Relaxed structures: TiO2

In TiO2, a fraction x of the Ti atoms was replaced by Sn. Every composition used one cell of 12 atoms with 4 of these sites, and the atoms and the lattice relaxed.

TiSnO4 (P63mc), unstable to distortion according to a learned potential, relaxed in PBEsol (VASP):
{"group": "P6_3mc", "cell": {"a": 6.088, "c": 9.933}, "sites": [["O", "2b", "1/3", "2/3", 0.2567], ["O", "6c", 0.0121, 0.506, 0.4978], ["Sn", "2b", "1/3", "2/3", 0.0623], ["Ti", "2b", "1/3", "2/3", 0.4375]]}

TiSn3O8 (P3m1), unstable to distortion according to a learned potential, relaxed in PBEsol (VASP):
{"group": "P3m1", "cell": {"a": 6.172, "c": 10.063}, "sites": [["O", "1b", "1/3", "2/3", 0.2387], ["O", "1c", "2/3", "1/3", 0.7555], ["O", "3d", 0.0122, 0.5061, 0.0048], ["O", "3d", 0.5006, 0.0013, 0.4961], ["Sn", "1b", "1/3", "2/3", 0.4307], ["Sn", "1c", "2/3", "1/3", 0.5655], ["Sn", "1c", "2/3", "1/3", 0.9462], ["Ti", "1b", "1/3", "2/3", 0.0608]]}
